Relaxed structures: TaIrTe4

Biaxial strain was applied to a sheet of TaIrTe4 in its plane. Positive strain is tensile. Only the atoms relaxed in the strained cells.

A sheet of TaIrTe4, -0.5% biaxial strain in its plane, relaxed in r2SCAN (VASP):
12
Lattice="3.7825 0 0 0 12.5341 0 0 0 17.0214" pbc="T T F"
Te 1.891 8.462 6.493
Te 1.891 2.398 6.639
Te 0 11.69 7.011
Te 0 5.431 7.15
Ta 0 9.147 8.389
Ir 0 3.079 8.463
Ir 1.891 6.69 8.526
Ta 1.891 0.621 8.6
Te 1.891 4.337 9.839
Te 1.891 10.613 9.978
Te 0 7.37 10.35
Te 0 1.306 10.496

A sheet of TaIrTe4, -0.5% biaxial strain in its plane, relaxed in PBEsol (VASP):
12
Lattice="3.7184 0 0 0 12.2976 0 0 0 17.0214" pbc="T T F"
Te 1.859 8.31 6.483
Te 1.859 2.377 6.606
Te 0 11.471 6.987
Te 0 5.339 7.144
Ir 0 2.989 8.45
Ta 0 8.975 8.405
Ir 1.859 6.595 8.539
Ta 1.859 0.609 8.584
Te 1.859 4.245 9.845
Te 1.859 10.411 10.003
Te 0 7.207 10.383
Te 0 1.274 10.506

A sheet of TaIrTe4, +0.5% biaxial strain in its plane, relaxed in r2SCAN (VASP):
12
Lattice="3.8205 0 0 0 12.66 0 0 0 17.0214" pbc="T T F"
Te 1.91 8.542 6.506
Te 1.91 2.424 6.663
Te 0 11.811 7.029
Te 0 5.485 7.161
Ta 0 9.242 8.384
Ir 0 3.122 8.468
Ir 1.91 6.745 8.521
Ta 1.91 0.625 8.605
Te 1.91 4.382 9.828
Te 1.91 10.716 9.96
Te 0 7.443 10.326
Te 0 1.325 10.483

A sheet of TaIrTe4, +0.5% biaxial strain in its plane, relaxed in PBEsol (VASP):
12
Lattice="3.7557 0 0 0 12.4212 0 0 0 17.0214" pbc="T T F"
Te 1.878 8.388 6.493
Te 1.878 2.403 6.631
Te 0 11.591 7.009
Te 0 5.392 7.158
Ta 0 9.064 8.398
Ir 0 3.029 8.455
Ir 1.878 6.652 8.534
Ta 1.878 0.616 8.591
Te 1.878 4.289 9.831
Te 1.878 10.511 9.98
Te 0 7.278 10.358
Te 0 1.293 10.496

A sheet of TaIrTe4, +1% biaxial strain in its plane, relaxed in r2SCAN (VASP):
12
Lattice="3.8395 0 0 0 12.723 0 0 0 17.0214" pbc="T T F"
Te 1.92 8.582 6.514
Te 1.92 2.437 6.675
Te 0 11.872 7.036
Te 0 5.512 7.166
Ta 0 9.29 8.383
Ir 0 3.144 8.471
Ir 1.92 6.772 8.518
Ta 1.92 0.626 8.607
Te 1.92 4.404 9.823
Te 1.92 10.767 9.953
Te 0 7.479 10.314
Te 0 1.334 10.475

A sheet of TaIrTe4, +1% biaxial strain in its plane, relaxed in PBEsol (VASP):
12
Lattice="3.7744 0 0 0 12.483 0 0 0 17.0214" pbc="T T F"
Te 1.887 8.426 6.498
Te 1.887 2.414 6.642
Te 0 11.649 7.022
Te 0 5.418 7.166
Ta 0 9.107 8.394
Ir 0 3.049 8.457
Ir 1.887 6.68 8.532
Ta 1.887 0.622 8.595
Te 1.887 4.31 9.823
Te 1.887 10.563 9.967
Te 0 7.315 10.347
Te 0 1.303 10.491
